Hexagonal Sc6Se5S from first principles

This crystal was modelled from ScTe (P63/mmc) by replacing Te by S, then replacing 83.3% of the S by Se in an ordered pattern.

How was it computed?
Our DFT code relaxed the cell in r2SCAN, with our DFT code's soft PAW datasets, plane waves to 500 eV, Gaussian smearing of 0.1 eV. A copy was also relaxed with the hybrid HSE06 (our DFT code) and PBEsol (our DFT code).

Computing times, on virtual CPUs of a shared AMD EPYC server
Method | k-points | One run
r2SCAN (our DFT code) | 6×6×5 | 80 s on 1 CPU
PBEsol (our DFT code) | 6×6×5 | 36 s on 1 CPU
r2SCAN+rVV10 (VASP) | 6×6×5 | not given
r2SCAN-L (VASP) | 6×6×5 | not given
HSE06 (our DFT code) | 6×6×5 | 69 s on 8 CPUs
One run is the wall time to compute the 12-atom cell from scratch, at fixed geometry with those k-points, plus any analysis of its bands, orbitals and charges, which differs between methods.

The formation energy's elemental references include the S8 molecule. HSE06 tends to make a metal's bands too wide and its moments too large, so a GGA is often nearer to measurement. The density of states is a broadened average over interpolated bands, and can be 20% or more from the value at the Fermi level itself.

Where are the atoms?
data_Sc6Se5S
_symmetry_space_group_name_H-M 'P-62m'
_symmetry_Int_Tables_number 189
_cell_length_a 6.536
_cell_length_b 6.536
_cell_length_c 6.552
_cell_angle_alpha 90
_cell_angle_beta 90
_cell_angle_gamma 120
loop_
_atom_site_label
_atom_site_fract_x
_atom_site_fract_y
_atom_site_fract_z
Sc1 0 0.6802 0.2459
Se1 0.3333 0.6667 0
S1 0 0 0
Se2 0 0.3391 0.5

What is known of its stability?
At 0 K, r2SCAN finds no imaginary vibration at the zone centre. Its r2SCAN energy of mixing from ScS and ScSe in the P63/mmc structure is +5 meV/atom.

What does the calculation predict?
Property | r2SCAN | HSE06 | PBEsol
Formation energy (eV/atom) | −1.868 | −1.797 | −1.727
Volume per atom (Å³) | 20.20 | 19.98 | 19.43
Bulk modulus (GPa) | n/a | n/a | 93
Density of states within 0.4 eV of E_F (states/eV per atom) | 0.64 | 0.45 | 0.67
Shear modulus (GPa) | n/a | n/a | 54
Debye temperature from elasticity (K) | n/a | n/a | 405

It has no band gap in r2SCAN, and the states at the Fermi level are mainly Sc d. It has none in HSE06 either. The machine-learned potential SevenNet-l3i5 disagrees on the shear modulus, giving 34 GPa. LDA in the program GPAW has no result, as it didn't converge within the allowed steps.